Computed properties of Rb5KSOTe (P4mm)

Rb5KSOTe was built from Rb5NaO2Te (P4/mmm) by replacing 50% of the O by S in an ordered pattern, then replacing Na by K.

How was it computed?
The geometry is from r2SCAN (our DFT code, 500 eV cutoff) under symmetry constraints. Single-point runs followed with G0W0@HSE06 (VASP).

Computing times, on virtual CPUs of a shared AMD EPYC server
Method | k-points | One run
r2SCAN (our DFT code) | 5×5×3 | 70 s on 1 CPU
r2SCAN+D3(BJ)-ATM (our DFT code) | 5×5×3 | 78 s on 2 CPUs
mBEEF (VASP) | 5×5×3 | not given
HSE06 (our DFT code) | 3×3×2 | 72 s on 1 CPU
G0W0@HSE06 (VASP) | 2×2×1 | not given
evGW0@r2SCAN (VASP) | 2×2×1 | not given
One run is the wall time to compute the 9-atom cell from scratch, at fixed geometry with those k-points, plus any analysis of its bands, orbitals and charges, which differs between methods.

A machine-learned potential finds that this structure, once disturbed, distorts and gains at least 31 meV per atom. The G0W0@HSE06 gap is rough, as its basis and k-mesh aren't fully converged. Spin-orbit coupling is left out of the properties listed below, though the crystal holds Te. The formation energy's elemental references include the S8 molecule.

Where are the atoms?
data_Rb5KSOTe
_symmetry_space_group_name_H-M 'P4mm'
_symmetry_Int_Tables_number 99
_cell_length_a 5.818
_cell_length_b 5.818
_cell_length_c 12.007
_cell_angle_alpha 90
_cell_angle_beta 90
_cell_angle_gamma 90
loop_
_atom_site_label
_atom_site_fract_x
_atom_site_fract_y
_atom_site_fract_z
S1 0 0 0.293
O1 0 0 0.7494
K1 0 0 0.5397
Rb1 0 0 0.9757
Rb2 0 0.5 0.1946
Rb3 0 0.5 0.7844
Te1 0.5 0.5 0.9841

What does the calculation predict?
Property | r2SCAN | G0W0@HSE06
Band gap (eV) | 1.02 | 2.20
Formation energy (eV/atom) | −1.105 | n/a
Volume per atom (Å³) | 45.16 | n/a
Harmonic-mean electron mass (m_e) | 0.502 | n/a

In r2SCAN the gap is direct; the valence edge is mainly O p. The self-consistent evGW0@r2SCAN in the program VASP gives a band gap of 2.02 eV. The hybrid MN12-SX in the program VASP has no result, as it failed a test of convergence.

What is known of its stability?
At 0 K, r2SCAN finds no imaginary vibration at the zone centre, though PBEsol in our DFT code finds almost no stiffness against one strain.